Computed properties of KSbBr4 (C2/m)

KSbBr4 was derived from KSbI4 (C2/m) by replacing I by Br.

r2SCAN+D3(BJ): meta-GGA DFT (VASP), gave the structure
HSE06+D3(BJ): hybrid DFT (VASP), relaxed for itself
rev-vdW-DF2: plane-wave DFT (VASP), relaxed for itself

Computing times, on virtual CPUs of a shared Intel Xeon server
Method | k-points | One run
r2SCAN+D3(BJ) (VASP) | 6×6×3 | not given
r2SCAN+D3(BJ) (GPAW) | 6×6×3 | 3.5 min on 4 CPUs
rev-vdW-DF2 (VASP) | 6×6×3 | not given
r2SCAN (GPAW) | 6×6×3 | 6.4 min on 2 CPUs
TASK (VASP) | 6×6×3 | not given
DD-r2SCANH (VASP) | 3×3×2 | not given
HSE06+D3(BJ) (VASP) | 4×4×2 | not given
One run is the wall time to compute the 6-atom cell from scratch, at fixed geometry with those k-points, plus any analysis of its bands, orbitals and charges, which differs between methods. One run of DD-r2SCANH (VASP) leaves out the run for its permittivity. Semilocal runs correct the energies, forces and stresses of HSE06+D3(BJ) (VASP) for a coarse k-mesh, and a single run's time leaves them out.

A machine-learned potential finds that this structure, once disturbed, distorts and gains at least 8 meV per atom. Spin-orbit coupling is left out of the properties listed below, though the crystal holds Sb. The formation energy's elemental references include the Br2 molecule. HSE06+D3(BJ) (VASP): In tests on layered crystals, this functional made a layer's own lattice about 1% too small, and put the layers about 3% too close. The HSE06+D3(BJ) k-mesh is coarse, which can put its gap about 0.05 eV off.

The crystal is monoclinic (C2/m). Its primitive cell in POSCAR format:
KSbBr4
1.0
1.574 -2.1157 6.016
1.574 2.1157 6.016
-8.1774 0 -0.0326
K Sb Br
1 1 4
Direct
0 0 0
0.5 0.5 0.5
0.1284 0.1284 0.4087
0.8716 0.8716 0.5913
0.3643 0.3643 0.1729
0.6357 0.6357 0.8271

Band gap (eV): r2SCAN+D3(BJ) gives 1.85, HSE06+D3(BJ) gives 2.27, rev-vdW-DF2 gives 1.63
Formation energy (eV/atom): r2SCAN+D3(BJ) gives −1.275, HSE06+D3(BJ) gives −1.233, rev-vdW-DF2 gives −1.215
Volume per atom (Å³): r2SCAN+D3(BJ) gives 34.66, HSE06+D3(BJ) gives 33.33, rev-vdW-DF2 gives 34.78
Bulk modulus (GPa): r2SCAN+D3(BJ) gives 14, rev-vdW-DF2 gives 13

In r2SCAN+D3(BJ) the gap is indirect; the valence edge is mainly Br p; the conduction edge is mainly Sb p and Br p. The hybrid DD-r2SCANH in the program VASP disagrees on the band gap, giving 3.00 eV.

At 0 K, rev-vdW-DF2 finds it unstable, with imaginary vibration at the zone centre (down to 26i cm⁻¹), though local-orbital PBEsol+D3 in the program SIESTA finds no imaginary vibration at the zone centre.